Crystal record: NbWMo2 (Immm)

NbWMo2 was modelled from TaWMo2 (Immm; itself made from W by substitution) by replacing Ta by Nb.

We optimised the atoms and lattice with plane-wave PBE in VASP, keeping the symmetry. For comparison we relaxed it with the machine-learned potential SevenNet-0.

Computing times, on virtual CPUs of a shared server
Method | k-points | One run
PBE (VASP) | 12×12×12 | 3.1 min on 1 CPU
r2SCAN (VASP) | 12×12×12 | 2.4 min on 4 CPUs
SevenNet-0 | n/a | under 1 s on 1 CPU
One run is the wall time to compute the 4-atom cell from scratch, at fixed geometry with those k-points, plus any analysis of its bands, orbitals and charges, which differs between methods.

The plasma energy is the unscreened one, from the bands' slopes on the Fermi surface, which was sampled on a fine grid of its own, and not on the k-mesh. It is not the plasmon's energy, which is shifted by transitions between bands. Among metals that have been measured, Drude fits to optical data mostly come within 10% of such values for simple and noble metals. They are up to about 40% lower for transition metals and their compounds, and lower still for strongly correlated ones. The mean over directions is a root mean square. Spin-orbit coupling can matter with W: in tests on metals with 5d elements, it lowered the plasma energy by 5% typically and 17% at most. The product ρλ of resistivity and mean free path follows from the Fermi surface alone, which was sampled on a fine grid of its own, and not on the k-mesh. It assumes one mean free path λ for all electrons, and gives neither ρ nor λ by itself. The smaller it is, the less resistivity a thin film's or wire's surfaces add. As a guide to real films it is rough: among metals that have been measured, fits to resistivity against thickness match it for some, and are larger for most, at times tenfold. The mean over directions is a harmonic one. Spin-orbit coupling can matter with W: in tests on W and Pt, it raised ρλ by 10 to 25%.

The crystal is orthorhombic (Immm). Its primitive cell in POSCAR format:
NbWMo2
1.0
-3.1999 0 0
0 4.5438 0
1.5999 -2.2719 -4.5102
Mo Nb W
2 1 1
Direct
0.2522 0.2522 0.5044
0.7478 0.7478 0.4956
0.5 0 0
0 0.5 0

At 0 K, SevenNet-0 finds no imaginary vibration in a supercell of 64 atoms.

Method | Formation energy (eV/atom) | Volume per atom (Å³) | Drude plasma energy (mean over directions), in eV | Resistivity times mean free path, ρλ (mean over directions), in 10⁻¹⁶ Ω m²
PBE | −0.068 | 16.39 | 7.28 | 8.26
SevenNet-0 | −0.157 | 16.51 | n/a | n/a

It has no band gap in PBE.